Ga8P6AsSb (Cm)

This crystal was modelled from In8P6AsSb (Cm; itself made from InP by substitution) by replacing In by Ga.

VASP relaxed the cell in PBE, with PBE PAW potentials (P, Ga_d, As, Sb), a 450 eV cutoff, Gaussian smearing of 0.02 eV. A copy was also relaxed with the machine-learned potential MACE-MPA-0.

Computing times, on virtual CPUs of a shared server
Method | k-points | One run
PBE (VASP) | 6×3×6 | 3.1 min on 8 CPUs
MACE-MPA-0 | n/a | under 1 s on 1 CPU
One run is the wall time to compute the 16-atom cell from scratch, at fixed geometry with those k-points, plus any analysis of its bands, orbitals and charges, which differs between methods.

The formation energy's elemental references include orthorhombic P.

data_Ga8P6AsSb
_symmetry_space_group_name_H-M 'Cm'
_symmetry_Int_Tables_number 8
_cell_length_a 26.061
_cell_length_b 3.976
_cell_length_c 6.886
_cell_angle_alpha 90
_cell_angle_beta 95.08
_cell_angle_gamma 90
loop_
_atom_site_label
_atom_site_fract_x
_atom_site_fract_y
_atom_site_fract_z
P1 0.404 0 0.463
P2 0.784 0 0.5954
P3 0.1601 0 0.7135
P4 0.9032 0 0.9721
P5 0.2803 0 0.0918
P6 0.0294 0 0.3469
As1 0.6578 0 0.2237
Ga1 0.9946 0 0.0207
Ga2 0.3721 0 0.123
Ga3 0.7532 0 0.2552
Ga4 0.1229 0 0.3799
Ga5 0.4957 0 0.4805
Ga6 0.8762 0 0.6257
Ga7 0.2524 0 0.7456
Ga8 0.6325 0 0.8699
Sb1 0.5315 0 0.8431

At 0 K, MACE-MPA-0 finds no imaginary vibration in a supercell of 64 atoms.

Property | Method and value
Band gap (eV) | PBE gives 0.36
Formation energy (eV/atom) | PBE gives −0.345, MACE-MPA-0 gives −0.363
Volume per atom (Å³) | PBE gives 22.21, MACE-MPA-0 gives 22.18
Bulk modulus (GPa) | MACE-MPA-0 gives 74

In PBE the gap is direct; the valence edge is mainly Sb p and Ga p; the conduction edge is mainly Ga s and P s.